Crystal record: CuNi3Sn3 (Cm)

This crystal was modelled from AuNi3Sn3 (Cm; itself made from Ni3Sn4 by substitution) by replacing Au by Cu.

The geometry is from r2SCAN (our DFT code, 500 eV cutoff) under symmetry constraints. Single-point runs followed with the hybrid HSE06 (our DFT code). Values from PBEsol (our DFT code) and the machine-learned potential PET-OMat-S follow a separate relaxation.

Computing times, on virtual CPUs of a shared AMD EPYC server
Method | k-points | One run
r2SCAN (our DFT code) | 10×10×8 | 2.4 min on 2 CPUs
r2SCAN (VASP) | 10×10×8 | not given
PBEsol (our DFT code) | 10×10×8 | 2.9 min on 1 CPU
r2SCAN (our DFT code, second run) | 10×10×8 | 2.3 min on 1 CPU
HISS (our DFT code) | 8×8×7 | 97 s on 8 CPUs
HSE06 (our DFT code) | 8×8×7 | 1.8 min on 8 CPUs
PET-OMat-S | n/a | under 1 s on 1 CPU
PBEsol+DMFT (w2dynamics) | 10×8×10 | not given
One run is the wall time to compute the 7-atom cell from scratch, at fixed geometry with those k-points, plus any analysis of its bands, orbitals and charges, which differs between methods. DMFT's k-points and times are for primitive cells, which can have fewer atoms, and one run covers its bands and all the iterations of its loop.

The properties listed below are for a state with no moment on Ni. HSE06 tends to make a metal's bands too wide and its moments too large, so a GGA is often nearer to measurement. The density of states is a broadened average over interpolated bands, and can be 20% or more from the value at the Fermi level itself.

Monoclinic, Cm (No. 8), with a = 11.939 Å, b = 4.000 Å, c = 5.122 Å, β = 107.9°
Ni 2a (0.9965, 0, 0.973), 2a (0.7884, 0, 0.678), 2a (0.2052, 0, 0.356)
Sn 2a (0.5714, 0, 0.291), 2a (0.4226, 0, 0.639), 2a (0.1967, 0, 0.862)
Cu 2a (0.8192, 0, 0.200)

Method | Formation energy (eV/atom) | Volume per atom (Å³) | Bulk modulus (GPa) | Density of states at E_F (states/eV per atom)
r2SCAN | −0.061 | 16.63 | n/a | 0.45
HSE06 | n/a | n/a | n/a | 0.34
PBEsol | −0.145 | 16.34 | n/a | 0.47
PET-OMat-S | −0.116 | 17.05 | 101 | n/a

It has no band gap in r2SCAN. It has none in HISS or HSE06 either. Dynamical mean-field theory (PBEsol+DMFT in w2dynamics; U = 8.5 eV and J = 0.93 eV on Ni d) describes the paramagnet at 600 K. Such results depend on U and J. The paramagnet is a Fermi liquid. It has a mass enhancement of 1.2 and no large unscreened d moment.

At 0 K, PET-OMat-S finds no imaginary vibration in a supercell of 56 atoms.